Relaxed structures: GaAl5As5Sb

In GaAl5As5Sb, one Sb atom in 4 was replaced by P, Se or Te. All runs used one cell of 48 atoms, in which the atoms and the lattice relaxed.

GaAl5As5Sb (P3m1), relaxed in r2SCAN+rVV10:
{"group": "P3m1", "cell": {"a": 4.062, "c": 19.897}, "sites": [["Al", "1a", 0, 0, 0.1575], ["Al", "1a", 0, 0, 0.6683], ["Al", "1b", "1/3", "2/3", 0.5053], ["Al", "1b", "1/3", "2/3", 0.9947], ["Al", "1c", "2/3", "1/3", 0.8314], ["As", "1a", 0, 0, 0.0343], ["As", "1a", 0, 0, 0.5449], ["As", "1b", "1/3", "2/3", 0.3821], ["As", "1b", "1/3", "2/3", 0.8713], ["As", "1c", "2/3", "1/3", 0.7081], ["Ga", "1c", "2/3", "1/3", 0.3421], ["Sb", "1c", "2/3", "1/3", 0.2101]]}

P substituting for Sb in GaAl5As5Sb (P3m1), 1 in 4, relaxed in r2SCAN:
{"group": "P3m1", "cell": {"a": 8.107, "c": 19.831}, "sites": [["Al", "1a", 0, 0, 0.8316], ["Al", "1b", "1/3", "2/3", 0.0002], ["Al", "1b", "1/3", "2/3", 0.5044], ["Al", "1c", "2/3", "1/3", 0.1576], ["Al", "1c", "2/3", "1/3", 0.667], ["Al", "3d", 0.0009, 0.5004, 0.8324], ["Al", "3d", 0.1556, 0.3112, 0.1622], ["Al", "3d", 0.1667, 0.3334, 0.668], ["Al", "3d", 0.3307, 0.1653, 0.5031], ["Al", "3d", 0.3322, 0.1661, 0.9956], ["As", "1a", 0, 0, 0.7079], ["As", "1b", "1/3", "2/3", 0.3811], ["As", "1b", "1/3", "2/3", 0.8749], ["As", "1c", "2/3", "1/3", 0.0343], ["As", "1c", "2/3", "1/3", 0.542], ["As", "3d", 0.1647, 0.3294, 0.038], ["As", "3d", 0.1667, 0.3333, 0.5442], ["As", "3d", 0.3289, 0.1644, 0.379], ["As", "3d", 0.3329, 0.1664, 0.8719], ["As", "3d", 0.5, 0, 0.7082], ["Ga", "1a", 0, 0, 0.3316], ["Ga", "3d", 0.5005, 0.001, 0.3411], ["P", "1a", 0, 0, 0.2085], ["Sb", "3d", 0.0015, 0.5007, 0.2093]]}

P substituting for Sb in GaAl5As5Sb (P3m1), 1 in 4, relaxed in PBEsol:
{"group": "P3m1", "cell": {"a": 8.099, "c": 19.8}, "sites": [["Al", "1a", 0, 0, 0.8315], ["Al", "1b", "1/3", "2/3", 0.0006], ["Al", "1b", "1/3", "2/3", 0.5042], ["Al", "1c", "2/3", "1/3", 0.1576], ["Al", "1c", "2/3", "1/3", 0.6669], ["Al", "3d", 0.0011, 0.5006, 0.8325], ["Al", "3d", 0.1554, 0.3107, 0.1624], ["Al", "3d", 0.1667, 0.3334, 0.668], ["Al", "3d", 0.3305, 0.1653, 0.503], ["Al", "3d", 0.3321, 0.1661, 0.9956], ["As", "1a", 0, 0, 0.7078], ["As", "1b", "1/3", "2/3", 0.3808], ["As", "1b", "1/3", "2/3", 0.8753], ["As", "1c", "2/3", "1/3", 0.0341], ["As", "1c", "2/3", "1/3", 0.5418], ["As", "3d", 0.1646, 0.3292, 0.0381], ["As", "3d", 0.1667, 0.3334, 0.5441], ["As", "3d", 0.3286, 0.1643, 0.3788], ["As", "3d", 0.3328, 0.1664, 0.8718], ["As", "3d", 0.5, 0.0001, 0.7082], ["Ga", "1a", 0, 0, 0.3316], ["Ga", "3d", 0.5006, 0.0011, 0.3411], ["P", "1a", 0, 0, 0.209], ["Sb", "3d", 0.0016, 0.5008, 0.2094]]}

P substituting for Sb in GaAl5As5Sb (P3m1), 1 in 4, relaxed in r2SCAN+rVV10:
{"group": "P3m1", "cell": {"a": 8.085, "c": 19.779}, "sites": [["Al", "1a", 0, 0, 0.8316], ["Al", "1b", "1/3", "2/3", 0.0003], ["Al", "1b", "1/3", "2/3", 0.5043], ["Al", "1c", "2/3", "1/3", 0.1576], ["Al", "1c", "2/3", "1/3", 0.6669], ["Al", "3d", 0.001, 0.5005, 0.8324], ["Al", "3d", 0.1556, 0.3111, 0.1623], ["Al", "3d", 0.1667, 0.3334, 0.6679], ["Al", "3d", 0.3306, 0.1653, 0.503], ["Al", "3d", 0.3322, 0.1661, 0.9956], ["As", "1a", 0, 0, 0.7079], ["As", "1b", "1/3", "2/3", 0.381], ["As", "1b", "1/3", "2/3", 0.875], ["As", "1c", "2/3", "1/3", 0.0342], ["As", "1c", "2/3", "1/3", 0.5419], ["As", "3d", 0.1647, 0.3294, 0.0381], ["As", "3d", "1/6", 0.3333, 0.5441], ["As", "3d", 0.3287, 0.1643, 0.3789], ["As", "3d", 0.3329, 0.1664, 0.8719], ["As", "3d", 0.5, 0, 0.7082], ["Ga", "1a", 0, 0, 0.3316], ["Ga", "3d", 0.5005, 0.0011, 0.3411], ["P", "1a", 0, 0, 0.2087], ["Sb", "3d", 0.0015, 0.5008, 0.2095]]}

Se substituting for Sb in GaAl5As5Sb (P3m1), 1 in 4, relaxed in r2SCAN:
{"group": "P3m1", "cell": {"a": 8.123, "c": 19.912}, "sites": [["Al", "1a", 0, 0, 0.8308], ["Al", "1b", "1/3", "2/3", 0.5056], ["Al", "1b", "1/3", "2/3", 0.9968], ["Al", "1c", "2/3", "1/3", 0.1553], ["Al", "1c", "2/3", "1/3", 0.6685], ["Al", "3d", 0.0012, 0.5006, 0.8317], ["Al", "3d", 0.1633, 0.3266, 0.1576], ["Al", "3d", 0.1665, 0.3331, 0.6685], ["Al", "3d", 0.3328, 0.1664, 0.5054], ["Al", "3d", 0.3338, 0.1669, 0.9937], ["As", "1a", 0, 0, 0.7077], ["As", "1b", "1/3", "2/3", 0.3821], ["As", "1b", "1/3", "2/3", 0.8731], ["As", "1c", "2/3", "1/3", 0.033], ["As", "1c", "2/3", "1/3", 0.5443], ["As", "3d", 0.0004, 0.5002, 0.7082], ["As", "3d", 0.1651, 0.3301, 0.0352], ["As", "3d", 0.1666, 0.3333, 0.5447], ["As", "3d", 0.3329, 0.1665, 0.8709], ["As", "3d", 0.3362, 0.1681, 0.3809], ["Ga", "1a", 0, 0, 0.3479], ["Ga", "3d", 0.0019, 0.501, 0.3424], ["Sb", "3d", 0.5009, 0.0018, 0.21], ["Se", "1a", 0, 0, 0.2067]]}

Se substituting for Sb in GaAl5As5Sb (P3m1), 1 in 4, relaxed in PBEsol:
{"group": "P3m1", "cell": {"a": 8.115, "c": 19.872}, "sites": [["Al", "1a", 0, 0, 0.8308], ["Al", "1b", "1/3", "2/3", 0.5056], ["Al", "1b", "1/3", "2/3", 0.9974], ["Al", "1c", "2/3", "1/3", 0.155], ["Al", "1c", "2/3", "1/3", 0.6683], ["Al", "3d", 0.0013, 0.5007, 0.8318], ["Al", "3d", 0.1632, 0.3265, 0.158], ["Al", "3d", 0.1666, 0.3332, 0.6686], ["Al", "3d", 0.3323, 0.1662, 0.5052], ["Al", "3d", 0.3336, 0.1668, 0.9937], ["As", "1a", 0, 0, 0.7075], ["As", "1b", "1/3", "2/3", 0.382], ["As", "1b", "1/3", "2/3", 0.8734], ["As", "1c", "2/3", "1/3", 0.0327], ["As", "1c", "2/3", "1/3", 0.5438], ["As", "3d", 0.0003, 0.5001, 0.7081], ["As", "3d", 0.1649, 0.3297, 0.0353], ["As", "3d", "1/6", 0.3333, 0.5447], ["As", "3d", 0.3329, 0.1665, 0.8707], ["As", "3d", 0.3356, 0.1678, 0.3806], ["Ga", "1a", 0, 0, 0.3464], ["Ga", "3d", 0.0019, 0.5009, 0.3425], ["Sb", "3d", 0.5011, 0.0022, 0.2104], ["Se", "1a", 0, 0, 0.2082]]}

Se substituting for Sb in GaAl5As5Sb (P3m1), 1 in 4, relaxed in r2SCAN+rVV10:
{"group": "P3m1", "cell": {"a": 8.102, "c": 19.85}, "sites": [["Al", "1a", 0, 0, 0.8308], ["Al", "1b", "1/3", "2/3", 0.5056], ["Al", "1b", "1/3", "2/3", 0.9971], ["Al", "1c", "2/3", "1/3", 0.1553], ["Al", "1c", "2/3", "1/3", 0.6683], ["Al", "3d", 0.0012, 0.5006, 0.8317], ["Al", "3d", 0.1633, 0.3266, 0.1579], ["Al", "3d", 0.1666, 0.3331, 0.6685], ["Al", "3d", 0.3326, 0.1663, 0.5052], ["Al", "3d", 0.3337, 0.1668, 0.9937], ["As", "1a", 0, 0, 0.7076], ["As", "1b", "1/3", "2/3", 0.382], ["As", "1b", "1/3", "2/3", 0.8733], ["As", "1c", "2/3", "1/3", 0.033], ["As", "1c", "2/3", "1/3", 0.544], ["As", "3d", 0.0003, 0.5002, 0.7081], ["As", "3d", 0.165, 0.33, 0.0354], ["As", "3d", 0.1666, 0.3333, 0.5446], ["As", "3d", 0.3329, 0.1665, 0.8708], ["As", "3d", 0.3358, 0.1679, 0.3806], ["Ga", "1a", 0, 0, 0.347], ["Ga", "3d", 0.0018, 0.5009, 0.3426], ["Sb", "3d", 0.501, 0.0019, 0.2103], ["Se", "1a", 0, 0, 0.2074]]}

Te substituting for Sb in GaAl5As5Sb (P3m1), 1 in 4, relaxed in r2SCAN:
{"group": "P3m1", "cell": {"a": 8.146, "c": 19.972}, "sites": [["Al", "1a", 0, 0, 0.8307], ["Al", "1b", "1/3", "2/3", 0.5063], ["Al", "1b", "1/3", "2/3", 0.9937], ["Al", "1c", "2/3", "1/3", 0.155], ["Al", "1c", "2/3", "1/3", 0.6691], ["Al", "3d", 0.0005, 0.5002, 0.8311], ["Al", "3d", 0.1666, 0.3332, 0.6687], ["Al", "3d", 0.171, 0.342, 0.155], ["Al", "3d", 0.3339, 0.1669, 0.5066], ["Al", "3d", 0.3343, 0.1671, 0.993], ["As", "1a", 0, 0, 0.7078], ["As", "1b", "1/3", "2/3", 0.3828], ["As", "1b", "1/3", "2/3", 0.871], ["As", "1c", "2/3", "1/3", 0.0328], ["As", "1c", "2/3", "1/3", 0.5456], ["As", "3d", 0.0003, 0.5001, 0.7081], ["As", "3d", 0.166, 0.3321, 0.0332], ["As", "3d", 0.1666, 0.3333, 0.5452], ["As", "3d", 0.3332, 0.1666, 0.8704], ["As", "3d", 0.3376, 0.1688, 0.3826], ["Ga", "1a", 0, 0, 0.3518], ["Ga", "3d", 0.0019, 0.501, 0.3434], ["Sb", "3d", 0.5015, 0.003, 0.2106], ["Te", "1a", 0, 0, 0.2099]]}

Te substituting for Sb in GaAl5As5Sb (P3m1), 1 in 4, relaxed in PBEsol:
{"group": "P3m1", "cell": {"a": 8.136, "c": 19.936}, "sites": [["Al", "1a", 0, 0, 0.8307], ["Al", "1b", "1/3", "2/3", 0.5064], ["Al", "1b", "1/3", "2/3", 0.9941], ["Al", "1c", "2/3", "1/3", 0.1547], ["Al", "1c", "2/3", "1/3", 0.669], ["Al", "3d", 0.0006, 0.5003, 0.8312], ["Al", "3d", 0.1666, 0.3332, 0.6688], ["Al", "3d", 0.1712, 0.3425, 0.1552], ["Al", "3d", 0.3337, 0.1668, 0.5065], ["Al", "3d", 0.3341, 0.1671, 0.993], ["As", "1a", 0, 0, 0.7077], ["As", "1b", "1/3", "2/3", 0.3827], ["As", "1b", "1/3", "2/3", 0.8711], ["As", "1c", "2/3", "1/3", 0.0325], ["As", "1c", "2/3", "1/3", 0.5454], ["As", "3d", 0.0003, 0.5001, 0.708], ["As", "3d", 0.1659, 0.3319, 0.0331], ["As", "3d", 0.1666, 0.3333, 0.5451], ["As", "3d", 0.3332, 0.1666, 0.8703], ["As", "3d", 0.3374, 0.1687, 0.3824], ["Ga", "1a", 0, 0, 0.3511], ["Ga", "3d", 0.002, 0.501, 0.3435], ["Sb", "3d", 0.5018, 0.0037, 0.211], ["Te", "1a", 0, 0, 0.2103]]}

Te substituting for Sb in GaAl5As5Sb (P3m1), 1 in 4, relaxed in r2SCAN+rVV10:
{"group": "P3m1", "cell": {"a": 8.124, "c": 19.913}, "sites": [["Al", "1a", 0, 0, 0.8307], ["Al", "1b", "1/3", "2/3", 0.5063], ["Al", "1b", "1/3", "2/3", 0.9939], ["Al", "1c", "2/3", "1/3", 0.155], ["Al", "1c", "2/3", "1/3", 0.669], ["Al", "3d", 0.0005, 0.5002, 0.8311], ["Al", "3d", 0.1666, 0.3332, 0.6686], ["Al", "3d", 0.171, 0.342, 0.1552], ["Al", "3d", 0.3339, 0.1669, 0.5064], ["Al", "3d", 0.3342, 0.1671, 0.9931], ["As", "1a", 0, 0, 0.7077], ["As", "1b", "1/3", "2/3", 0.3827], ["As", "1b", "1/3", "2/3", 0.8711], ["As", "1c", "2/3", "1/3", 0.0328], ["As", "1c", "2/3", "1/3", 0.5454], ["As", "3d", 0.0003, 0.5001, 0.708], ["As", "3d", 0.166, 0.332, 0.0333], ["As", "3d", 0.1666, 0.3333, 0.545], ["As", "3d", 0.3332, 0.1666, 0.8704], ["As", "3d", 0.3375, 0.1688, 0.3824], ["Ga", "1a", 0, 0, 0.3517], ["Ga", "3d", 0.0019, 0.501, 0.3435], ["Sb", "3d", 0.5016, 0.0032, 0.2109], ["Te", "1a", 0, 0, 0.2103]]}
